Relaxed structures: BiAlSe3

In BiAlSe3, every Bi atom was replaced by Y or Sb. Each began in the structure of BiAlSe3, and the atoms and the lattice relaxed within its symmetry.

BiAlSe3 (R3m), relaxed in HSE06+D3 (VASP):
{"group": "R3m", "cell": {"a": 3.858, "c": 28.961}, "sites": [["Al", "3a", 0, 0, 0.7945], ["Bi", "3a", 0, 0, 0.9998], ["Se", "3a", 0, 0, 0.1682], ["Se", "3a", 0, 0, 0.4066], ["Se", "3a", 0, 0, 0.6094]]}

BiAlSe3 (R3m), relaxed in optB86b-vdW (VASP):
{"group": "R3m", "cell": {"a": 3.887, "c": 28.638}, "sites": [["Al", "3a", 0, 0, 0.7957], ["Bi", "3a", 0, 0, 0.9984], ["Se", "3a", 0, 0, 0.1713], ["Se", "3a", 0, 0, 0.4071], ["Se", "3a", 0, 0, 0.6059]]}

BiAlSe3 (R3m), relaxed in LDA (CP2K):
{"group": "R3m", "cell": {"a": 3.845, "c": 27.747}, "sites": [["Al", "3a", 0, 0, 0.2037], ["Bi", "3a", 0, 0, 0.0028], ["Se", "3a", 0, 0, 0.3962], ["Se", "3a", 0, 0, 0.5921], ["Se", "3a", 0, 0, 0.8268]]}

YAlSe3 (R3m), unstable to distortion according to a learned potential, relaxed in HSE06+D3 (VASP):
{"group": "R3m", "cell": {"a": 3.868, "c": 28.658}, "sites": [["Al", "3a", 0, 0, 0.7949], ["Se", "3a", 0, 0, 0.1671], ["Se", "3a", 0, 0, 0.4019], ["Se", "3a", 0, 0, 0.6143], ["Y", "3a", 0, 0, 0.0002]]}

YAlSe3 (R3m), unstable to distortion according to a learned potential, relaxed in rVV10 (our DFT code):
{"group": "R3m", "cell": {"a": 3.938, "c": 28.367}, "sites": [["Al", "3a", 0, 0, 0.2028], ["Se", "3a", 0, 0, 0.3889], ["Se", "3a", 0, 0, 0.599], ["Se", "3a", 0, 0, 0.8293], ["Y", "3a", 0, 0, 0.0016]]}

YAlSe3 (R3m), unstable to distortion according to a learned potential, relaxed in r2SCAN+D3(BJ) (our DFT code):
{"group": "R3m", "cell": {"a": 3.875, "c": 28.339}, "sites": [["Al", "3a", 0, 0, 0.2041], ["Se", "3a", 0, 0, 0.3873], ["Se", "3a", 0, 0, 0.5983], ["Se", "3a", 0, 0, 0.8313], ["Y", "3a", 0, 0, 0.0006]]}

YAlSe3 (R3m), unstable to distortion according to a learned potential, relaxed in optB86b-vdW (VASP):
{"group": "R3m", "cell": {"a": 3.883, "c": 28.257}, "sites": [["Al", "3a", 0, 0, 0.2039], ["Se", "3a", 0, 0, 0.3884], ["Se", "3a", 0, 0, 0.5985], ["Se", "3a", 0, 0, 0.8298], ["Y", "3a", 0, 0, 0.001]]}

YAlSe3 (R3m), unstable to distortion according to a learned potential, relaxed in r2SCAN+rVV10 (VASP):
{"group": "R3m", "cell": {"a": 3.883, "c": 28.378}, "sites": [["Al", "3a", 0, 0, 0.796], ["Se", "3a", 0, 0, 0.1688], ["Se", "3a", 0, 0, 0.4017], ["Se", "3a", 0, 0, 0.6126], ["Y", "3a", 0, 0, 0.9993]]}

SbAlSe3 (R3m), relaxed in rVV10 (our DFT code):
{"group": "R3m", "cell": {"a": 3.908, "c": 28.396}, "sites": [["Al", "3a", 0, 0, 0.2044], ["Sb", "3a", 0, 0, 0.0022], ["Se", "3a", 0, 0, 0.3928], ["Se", "3a", 0, 0, 0.5942], ["Se", "3a", 0, 0, 0.828]]}

SbAlSe3 (R3m), relaxed in r2SCAN+D3(BJ) (our DFT code):
{"group": "R3m", "cell": {"a": 3.823, "c": 28.397}, "sites": [["Al", "3a", 0, 0, 0.2057], ["Sb", "3a", 0, 0, 0.0007], ["Se", "3a", 0, 0, 0.3904], ["Se", "3a", 0, 0, 0.5948], ["Se", "3a", 0, 0, 0.8301]]}

SbAlSe3 (R3m), relaxed in optB86b-vdW (VASP):
{"group": "R3m", "cell": {"a": 3.848, "c": 28.23}, "sites": [["Al", "3a", 0, 0, 0.2051], ["Sb", "3a", 0, 0, 0.0013], ["Se", "3a", 0, 0, 0.3924], ["Se", "3a", 0, 0, 0.5945], ["Se", "3a", 0, 0, 0.8283]]}

SbAlSe3 (R3m), relaxed in r2SCAN+rVV10 (VASP):
{"group": "R3m", "cell": {"a": 3.831, "c": 28.45}, "sites": [["Al", "3a", 0, 0, 0.2057], ["Sb", "3a", 0, 0, 0.0006], ["Se", "3a", 0, 0, 0.3904], ["Se", "3a", 0, 0, 0.5948], ["Se", "3a", 0, 0, 0.8301]]}

SbAlSe3 (R3m), relaxed in LDA (CP2K):
{"group": "R3m", "cell": {"a": 3.808, "c": 27.406}, "sites": [["Al", "3a", 0, 0, 0.7954], ["Sb", "3a", 0, 0, 0.9978], ["Se", "3a", 0, 0, 0.1733], ["Se", "3a", 0, 0, 0.4059], ["Se", "3a", 0, 0, 0.606]]}

YAlSe3 (R3m), held on the lattice of BiAlSe3, relaxed in HSE06+D3 (VASP):
{"group": "R3m", "cell": {"a": 3.857, "c": 28.936}, "sites": [["Al", "3a", 0, 0, 0.7944], ["Se", "3a", 0, 0, 0.1665], ["Se", "3a", 0, 0, 0.4019], ["Se", "3a", 0, 0, 0.615], ["Y", "3a", 0, 0, 0.0006]]}

YAlSe3 (R3m), held on the lattice of BiAlSe3, relaxed in rVV10 (our DFT code):
{"group": "R3m", "cell": {"a": 3.948, "c": 28.75}, "sites": [["Al", "3a", 0, 0, 0.2035], ["Se", "3a", 0, 0, 0.3875], ["Se", "3a", 0, 0, 0.599], ["Se", "3a", 0, 0, 0.8304], ["Y", "3a", 0, 0, 0.0011]]}

YAlSe3 (R3m), held on the lattice of BiAlSe3, relaxed in r2SCAN+D3(BJ) (our DFT code):
{"group": "R3m", "cell": {"a": 3.864, "c": 28.826}, "sites": [["Al", "3a", 0, 0, 0.7951], ["Se", "3a", 0, 0, 0.1675], ["Se", "3a", 0, 0, 0.4017], ["Se", "3a", 0, 0, 0.614], ["Y", "3a", 0, 0, 0.0001]]}

YAlSe3 (R3m), held on the lattice of BiAlSe3, relaxed in optB86b-vdW (VASP):
{"group": "R3m", "cell": {"a": 3.887, "c": 28.638}, "sites": [["Al", "3a", 0, 0, 0.2046], ["Se", "3a", 0, 0, 0.3871], ["Se", "3a", 0, 0, 0.5986], ["Se", "3a", 0, 0, 0.8309], ["Y", "3a", 0, 0, 0.0004]]}

YAlSe3 (R3m), held on the lattice of BiAlSe3, relaxed in r2SCAN+rVV10 (VASP):
{"group": "R3m", "cell": {"a": 3.871, "c": 28.892}, "sites": [["Al", "3a", 0, 0, 0.7951], ["Se", "3a", 0, 0, 0.1675], ["Se", "3a", 0, 0, 0.4017], ["Se", "3a", 0, 0, 0.614], ["Y", "3a", 0, 0, 0.0001]]}
